Relaxed structures: ZnMoO4

Films of ZnMoO4 with (001) faces were cut to different thicknesses. Each has the bulk's composition, and bare surfaces. The in-plane lattice was held at the bulk's, and all atoms relaxed.

The (001) surface of ZnMoO4 (P2/c), 4.9 Å film, relaxed in HSE06:
12
Lattice="4.7003 0 0 0 5.781 0 0 0 17.2579" pbc="T T F"
O 1.342 0.018 6.556
O 1.342 2.872 6.556
Mo 1.845 1.445 7.437
Zn 0.527 4.336 7.469
O 3.57 1.445 7.728
O 3.464 4.336 8.176
O 1.221 1.445 9.082
O 1.115 4.336 9.53
Zn 4.159 1.445 9.789
Mo 2.841 4.336 9.821
O 3.344 2.909 10.702
O 3.344 5.763 10.702

The (001) surface of ZnMoO4 (P2/c), 4.9 Å film, relaxed in PBEsol:
12
Lattice="4.6638 0 0 0 5.7225 0 0 0 17.2579" pbc="T T F"
O 1.334 0.001 6.552
O 1.334 2.86 6.552
Mo 1.844 1.431 7.45
Zn 0.521 4.292 7.503
O 3.597 1.431 7.724
O 3.404 4.292 8.135
O 1.245 1.431 9.123
O 1.052 4.292 9.534
Zn 4.128 1.431 9.755
Mo 2.805 4.292 9.808
O 3.315 2.862 10.706
O 3.315 5.722 10.706

The (001) surface of ZnMoO4 (P2/c), 4.9 Å film, relaxed in r2SCAN:
12
Lattice="4.6768 0 0 0 5.7412 0 0 0 17.2579" pbc="T T F"
O 1.336 0.002 6.557
O 1.336 2.869 6.557
Mo 1.854 1.435 7.44
Zn 0.511 4.306 7.496
O 3.602 1.435 7.723
O 3.41 4.306 8.147
O 1.252 1.435 9.111
O 1.06 4.306 9.535
Zn 4.152 1.435 9.762
Mo 2.808 4.306 9.818
O 3.327 2.872 10.701
O 3.327 5.739 10.701

The (001) surface of ZnMoO4 (P2/c), 4.9 Å film, relaxed in r2SCAN+rVV10:
12
Lattice="4.6592 0 0 0 5.707 0 0 0 17.2579" pbc="T T F"
O 1.338 2.857 6.557
O 1.338 5.703 6.557
Mo 1.865 1.427 7.439
Zn 0.494 4.28 7.504
O 3.618 1.427 7.714
O 3.371 4.28 8.144
O 1.273 1.427 9.114
O 1.027 4.28 9.543
Zn 4.151 1.427 9.754
Mo 2.78 4.28 9.819
O 3.306 0.004 10.701
O 3.306 2.85 10.701

The (001) surface of ZnMoO4 (P2/c), 7.3 Å film, relaxed in HSE06:
18
Lattice="4.7003 0 0 0 5.781 0 0 0 19.6893" pbc="T T F"
O 1.274 3.119 6.335
O 0.926 0.296 6.552
Mo 1.687 1.696 7.279
Zn 0.159 4.458 7.282
O 3.355 1.345 7.355
O 3.344 3.898 8.343
O 1.217 2.234 8.99
O 1.161 5.222 9.093
Zn 4.689 0.975 9.845
Mo 2.339 4.112 9.845
O 3.518 5.222 10.596
O 3.462 2.234 10.699
O 1.335 3.898 11.346
O 1.324 1.345 12.334
Mo 2.991 1.696 12.41
Zn 4.519 4.458 12.407
O 3.753 0.296 13.137
O 3.405 3.119 13.354

The (001) surface of ZnMoO4 (P2/c), 7.3 Å film, relaxed in PBEsol:
18
Lattice="4.6638 0 0 0 5.7225 0 0 0 19.6893" pbc="T T F"
O 1.388 3.039 6.419
O 1.022 0.242 6.495
Zn 0.243 4.406 7.31
Mo 1.74 1.599 7.38
O 3.434 1.259 7.572
O 3.387 3.928 8.362
O 1.18 5.266 9.039
O 1.225 2.289 9.051
Zn 4.653 0.99 9.845
Mo 2.321 4.075 9.845
O 3.418 2.289 10.639
O 3.462 5.266 10.651
O 1.255 3.928 11.327
O 1.209 1.259 12.117
Mo 2.903 1.599 12.309
Zn 4.399 4.406 12.379
O 3.621 0.242 13.194
O 3.254 3.039 13.27

The (001) surface of ZnMoO4 (P2/c), 7.3 Å film, relaxed in r2SCAN:
18
Lattice="4.6768 0 0 0 5.7412 0 0 0 19.6893" pbc="T T F"
O 1.385 3.073 6.401
O 1.022 0.264 6.511
Zn 0.227 4.433 7.307
Mo 1.755 1.633 7.356
O 3.439 1.261 7.559
O 3.376 3.915 8.349
O 1.221 2.273 9.031
O 1.167 5.249 9.055
Zn 4.666 0.988 9.845
Mo 2.328 4.092 9.845
O 3.488 5.249 10.634
O 3.434 2.273 10.658
O 1.279 3.915 11.34
O 1.216 1.261 12.131
Mo 2.901 1.633 12.333
Zn 4.428 4.433 12.382
O 3.634 0.264 13.178
O 3.27 3.073 13.288

The (001) surface of ZnMoO4 (P2/c), 7.3 Å film, relaxed in r2SCAN+rVV10:
18
Lattice="4.6592 0 0 0 5.707 0 0 0 19.6893" pbc="T T F"
O 1.432 3.031 6.428
O 1.068 0.242 6.501
Zn 0.254 4.397 7.317
Mo 1.783 1.594 7.39
O 3.47 1.226 7.63
O 3.385 3.906 8.365
O 1.227 2.294 9.04
O 1.178 5.26 9.04
Zn 4.648 1.008 9.845
Mo 2.319 4.079 9.845
O 3.41 2.294 10.649
O 3.46 5.26 10.65
O 1.253 3.906 11.325
O 1.168 1.226 12.059
Mo 2.855 1.594 12.299
Zn 4.384 4.397 12.372
O 3.57 0.242 13.188
O 3.205 3.031 13.261

The (001) surface of ZnMoO4 (P2/c), 9.7 Å film, relaxed in HSE06:
24
Lattice="4.7003 0 0 0 5.781 0 0 0 22.1207" pbc="T T F"
O 1.611 2.517 6.255
O 1.106 5.497 6.349
Mo 1.822 1.06 7.22
Zn 0.559 3.875 7.197
O 3.471 0.681 7.632
O 3.665 3.457 8.231
O 1.125 1.519 8.777
O 1.338 4.432 9.007
Zn 4.28 0.876 9.657
Mo 2.787 3.754 9.712
O 3.692 5.027 10.506
O 3.151 2.158 10.571
O 1.52 3.623 11.55
O 0.979 0.754 11.615
Mo 1.884 2.027 12.408
Zn 0.392 4.905 12.463
O 3.333 1.349 13.114
O 3.546 4.262 13.343
O 1.006 2.324 13.89
O 1.2 5.1 14.488
Zn 4.112 1.906 14.923
Mo 2.849 4.721 14.901
O 3.566 0.284 15.771
O 3.06 3.264 15.866

The (001) surface of ZnMoO4 (P2/c), 9.7 Å film, relaxed in PBEsol:
24
Lattice="4.6638 0 0 0 5.7225 0 0 0 22.1207" pbc="T T F"
O 1.619 2.685 6.368
O 1.113 5.634 6.492
Zn 0.507 4.019 7.322
Mo 1.848 1.251 7.383
O 3.513 0.83 7.775
O 3.564 3.538 8.288
O 1.193 1.878 8.953
O 1.265 4.73 9.062
Zn 4.397 0.92 9.758
Mo 2.634 3.802 9.779
O 3.6 5.049 10.574
O 3.242 2.21 10.669
O 1.035 0.674 11.546
O 1.393 3.513 11.451
Mo 2.001 1.921 12.342
Zn 0.238 4.802 12.362
O 3.37 0.993 13.058
O 3.442 3.845 13.168
O 1.071 2.185 13.833
O 1.122 4.893 14.346
Mo 2.787 4.472 14.737
Zn 4.128 1.703 14.798
O 3.522 0.089 15.628
O 3.016 3.037 15.753

The (001) surface of ZnMoO4 (P2/c), 9.7 Å film, relaxed in r2SCAN:
24
Lattice="4.6768 0 0 0 5.7412 0 0 0 22.1207" pbc="T T F"
O 1.615 2.673 6.353
O 1.127 5.628 6.476
Zn 0.508 4.015 7.308
Mo 1.858 1.233 7.354
O 3.522 0.816 7.755
O 3.574 3.539 8.283
O 1.193 1.837 8.923
O 1.275 4.7 9.057
Zn 4.398 0.927 9.75
Mo 2.659 3.816 9.776
O 3.611 5.071 10.57
O 3.251 2.221 10.662
O 1.397 3.52 11.459
O 1.037 0.67 11.551
Mo 1.989 1.925 12.344
Zn 0.25 4.814 12.371
O 3.373 1.041 13.064
O 3.455 3.904 13.198
O 1.074 2.202 13.838
O 1.126 4.925 14.366
Zn 4.14 1.726 14.812
Mo 2.79 4.508 14.767
O 3.521 0.114 15.644
O 3.033 3.068 15.768

The (001) surface of ZnMoO4 (P2/c), 9.7 Å film, relaxed in r2SCAN+rVV10:
24
Lattice="4.6592 0 0 0 5.707 0 0 0 22.1207" pbc="T T F"
O 1.627 2.689 6.374
O 1.145 5.624 6.504
Zn 0.495 4.022 7.337
Mo 1.874 1.26 7.387
O 3.537 0.831 7.787
O 3.538 3.54 8.293
O 1.21 1.905 8.95
O 1.251 4.747 9.076
Zn 4.422 0.923 9.767
Mo 2.617 3.806 9.788
O 3.579 5.048 10.589
O 3.262 2.22 10.677
O 1.369 3.487 11.444
O 1.051 0.659 11.531
Mo 2.013 1.901 12.332
Zn 0.209 4.784 12.353
O 3.379 0.96 13.045
O 3.42 3.802 13.17
O 1.092 2.167 13.827
O 1.093 4.876 14.334
Mo 2.756 4.447 14.734
Zn 4.135 1.685 14.784
O 3.485 0.083 15.617
O 3.003 3.018 15.746
